Tetragonal PdAl3Bi3 from first principles

This crystal was modelled from CuIn3Bi3 (Fmm2; itself made from In by substitution) by replacing Cu by Pd, then replacing In by Al.

r2SCAN: meta-GGA DFT (our DFT code), gave the structure
HSE06: hybrid DFT (our DFT code), relaxed for itself
PBEsol: plane-wave DFT (our DFT code), relaxed for itself
PET-MAD-S 1.6: machine-learned potential, relaxed for itself

Computing times, on virtual CPUs of a shared AMD EPYC server
Method | k-points | One run
r2SCAN (our DFT code) | 10×10×10 | 2.5 min on 1 CPU
r2SCAN (VASP) | 10×10×10 | not given
PBEsol (our DFT code) | 10×10×10 | 71 s on 1 CPU
OFR2 (VASP) | 10×10×10 | not given
HSE06 (our DFT code) | 8×8×8 | 92 s on 8 CPUs
PET-MAD-S 1.6 | n/a | under 1 s on 1 CPU
One run is the wall time to compute the 7-atom cell from scratch, at fixed geometry with those k-points, plus any analysis of its bands, orbitals and charges, which differs between methods.

The cell's proportions changed by 27% as it relaxed. A machine-learned potential finds that this structure, once disturbed, distorts and gains at least 66 meV per atom. HSE06 tends to make a metal's bands too wide and its moments too large, so a GGA is often nearer to measurement. The density of states is a broadened average over interpolated bands, and can be 20% or more from the value at the Fermi level itself.

The crystal is tetragonal (I4mm). Its primitive cell in POSCAR format:
PdAl3Bi3
1.0
2.4179 2.4179 0
-2.4179 2.4179 0
2.4179 0 13.5124
Pd Al Bi
1 3 3
Direct
0.8964 0.1036 0.2072
0.9901 0.0099 0.0199
0.538 0.462 0.924
0.4348 0.5652 0.1304
0.1076 0.8924 0.7848
0.7112 0.2888 0.5776
0.322 0.678 0.3561

Formation energy (eV/atom): r2SCAN gives −0.014, HSE06 gives −0.093, PBEsol gives −0.088, PET-MAD-S 1.6 gives −0.036
Volume per atom (Å³): r2SCAN gives 22.57, HSE06 gives 22.45, PBEsol gives 21.92, PET-MAD-S 1.6 gives 22.38
Density of states at E_F (states/eV per atom): r2SCAN gives 0.50, HSE06 gives 0.47, PBEsol gives 0.55

It has no band gap in r2SCAN. It has none in HSE06 either.

At 0 K, PET-MAD-S 1.6 finds it unstable, with imaginary vibration at the zone centre (down to 29i cm⁻¹).